Relaxed structures: Ge2As2Te5

A uniaxial stress strained Ge2As2Te5 along [0001]. Positive strain is tensile. The atoms and the rest of the lattice relaxed, so that the only stress is the imposed one.

Ge2As2Te5 (P-3m1), relaxed in r2SCAN+rVV10 (VASP):
{"group": "P-3m1", "cell": {"a": 4.115, "c": 16.877}, "sites": [["As", "2c", 0, 0, 0.3161], ["Ge", "2d", "1/3", "2/3", 0.1047], ["Te", "1a", 0, 0, 0], ["Te", "2d", "1/3", "2/3", 0.4073], ["Te", "2d", "1/3", "2/3", 0.794]]}

Ge2As2Te5 (P-3m1), +0.5% uniaxial strain along [0001], relaxed in r2SCAN+rVV10 (VASP):
{"group": "P-3m1", "cell": {"a": 4.111, "c": 16.964}, "sites": [["As", "2c", 0, 0, 0.3153], ["Ge", "2d", "1/3", "2/3", 0.1044], ["Te", "1a", 0, 0, 0], ["Te", "2d", "1/3", "2/3", 0.4061], ["Te", "2d", "1/3", "2/3", 0.7946]]}

Ge2As2Te5 (P-3m1), +0.5% uniaxial strain along [0001], relaxed in rev-vdW-DF2 (VASP):
{"group": "P-3m1", "cell": {"a": 4.145, "c": 16.764}, "sites": [["As", "2c", 0, 0, 0.3208], ["Ge", "2d", "1/3", "2/3", 0.1063], ["Te", "1a", 0, 0, 0], ["Te", "2d", "1/3", "2/3", 0.4138], ["Te", "2d", "1/3", "2/3", 0.7901]]}

Ge2As2Te5 (P-3m1), +1% uniaxial strain along [0001], relaxed in r2SCAN+rVV10 (VASP):
{"group": "P-3m1", "cell": {"a": 4.108, "c": 17.049}, "sites": [["As", "2c", 0, 0, 0.3144], ["Ge", "2d", "1/3", "2/3", 0.1041], ["Te", "1a", 0, 0, 0], ["Te", "2d", "1/3", "2/3", 0.4049], ["Te", "2d", "1/3", "2/3", 0.7952]]}

Ge2As2Te5 (P-3m1), +1% uniaxial strain along [0001], relaxed in rev-vdW-DF2 (VASP):
{"group": "P-3m1", "cell": {"a": 4.14, "c": 16.848}, "sites": [["As", "2c", 0, 0, 0.3201], ["Ge", "2d", "1/3", "2/3", 0.106], ["Te", "1a", 0, 0, 0], ["Te", "2d", "1/3", "2/3", 0.4128], ["Te", "2d", "1/3", "2/3", 0.7905]]}

Ge2As2Te5 (P-3m1), +1.5% uniaxial strain along [0001], relaxed in r2SCAN+rVV10 (VASP):
{"group": "P-3m1", "cell": {"a": 4.105, "c": 17.133}, "sites": [["As", "2c", 0, 0, 0.3136], ["Ge", "2d", "1/3", "2/3", 0.1038], ["Te", "1a", 0, 0, 0], ["Te", "2d", "1/3", "2/3", 0.4038], ["Te", "2d", "1/3", "2/3", 0.7957]]}

Ge2As2Te5 (P-3m1), +1.5% uniaxial strain along [0001], relaxed in rev-vdW-DF2 (VASP):
{"group": "P-3m1", "cell": {"a": 4.135, "c": 16.931}, "sites": [["As", "2c", 0, 0, 0.3193], ["Ge", "2d", "1/3", "2/3", 0.1058], ["Te", "1a", 0, 0, 0], ["Te", "2d", "1/3", "2/3", 0.4117], ["Te", "2d", "1/3", "2/3", 0.7911]]}

Ge2As2Te5 (P-3m1), +1.5% uniaxial strain along [0001], other dimensions held, relaxed in r2SCAN+rVV10 (VASP):
{"group": "P-3m1", "cell": {"a": 4.115, "c": 17.133}, "sites": [["As", "2c", 0, 0, 0.3133], ["Ge", "2d", "1/3", "2/3", 0.1038], ["Te", "1a", 0, 0, 0], ["Te", "2d", "1/3", "2/3", 0.4032], ["Te", "2d", "1/3", "2/3", 0.7959]]}

Ge2As2Te5 (P-3m1), +1.5% uniaxial strain along [0001], other dimensions held, relaxed in rev-vdW-DF2 (VASP):
{"group": "P-3m1", "cell": {"a": 4.149, "c": 16.931}, "sites": [["As", "2c", 0, 0, 0.319], ["Ge", "2d", "1/3", "2/3", 0.1057], ["Te", "1a", 0, 0, 0], ["Te", "2d", "1/3", "2/3", 0.4111], ["Te", "2d", "1/3", "2/3", 0.7913]]}
